Relaxed structures: LuNi2B2C

One point defect at a time was put into LuNi2B2C: B vacancy; C vacancy; C interstitial. The perfect cell has 30 atoms. Its lattice was held, and the atoms relaxed.

LuNi2B2C (I4/mmm), relaxed in LDA (VASP):
{"group": "I4/mmm", "cell": {"a": 3.402, "c": 10.381}, "sites": [["B", "4e", 0, 0, 0.3574], ["C", "2b", 0, 0, 0.5], ["Lu", "2a", 0, 0, 0], ["Ni", "4d", 0, 0.5, 0.25]]}

A neutral B vacancy in LuNi2B2C (I4/mmm), 30-atom cell, relaxed in LDA (VASP):
{"group": "I4", "cell": {"a": 7.607, "c": 10.381}, "sites": [["B", "2a", 0, 0, 0.7731], ["B", "8c", 0.0989, 0.7044, 0.255], ["B", "8c", 0.1008, 0.7011, 0.5421], ["C", "2a", 0, 0, 0.9228], ["C", "8c", 0.0991, 0.7004, 0.3987], ["Lu", "2a", 0, 0, 0.3978], ["Lu", "8c", 0.0991, 0.7028, 0.898], ["Ni", "4b", 0, 0.5, 0.1479], ["Ni", "8c", 0.0985, 0.1969, 0.1457], ["Ni", "8c", 0.0989, 0.1984, 0.6525]]}

A neutral C vacancy in LuNi2B2C (I4/mmm), 30-atom cell, relaxed in LDA (VASP):
{"group": "I4/m", "cell": {"a": 7.607, "c": 10.381}, "sites": [["B", "4e", 0, 0, 0.3565], ["B", "16i", 0.0967, 0.7031, 0.1426], ["C", "8h", 0.0955, 0.6999, 0], ["Lu", "2a", 0, 0, 0], ["Lu", "8h", 0.1012, 0.7015, 0.5], ["Ni", "4d", 0, 0.5, 0.25], ["Ni", "16i", 0.0998, 0.1982, 0.2567]]}

A neutral C interstitial in LuNi2B2C (I4/mmm), 30-atom cell, relaxed in LDA (VASP):
{"group": "I4", "cell": {"a": 7.607, "c": 10.381}, "sites": [["B", "2a", 0, 0, 0.5612], ["B", "2a", 0, 0, 0.8412], ["B", "8c", 0.0985, 0.7008, 0.0591], ["B", "8c", 0.1035, 0.6883, 0.3409], ["C", "2a", 0, 0, 0.4122], ["C", "2a", 0, 0, 0.6993], ["C", "8c", 0.1011, 0.699, 0.2003], ["Lu", "2a", 0, 0, 0.195], ["Lu", "8c", 0.1005, 0.6997, 0.698], ["Ni", "4b", 0, 0.5, 0.451], ["Ni", "8c", 0.0959, 0.1985, 0.9503], ["Ni", "8c", 0.1073, 0.2107, 0.4433]]}
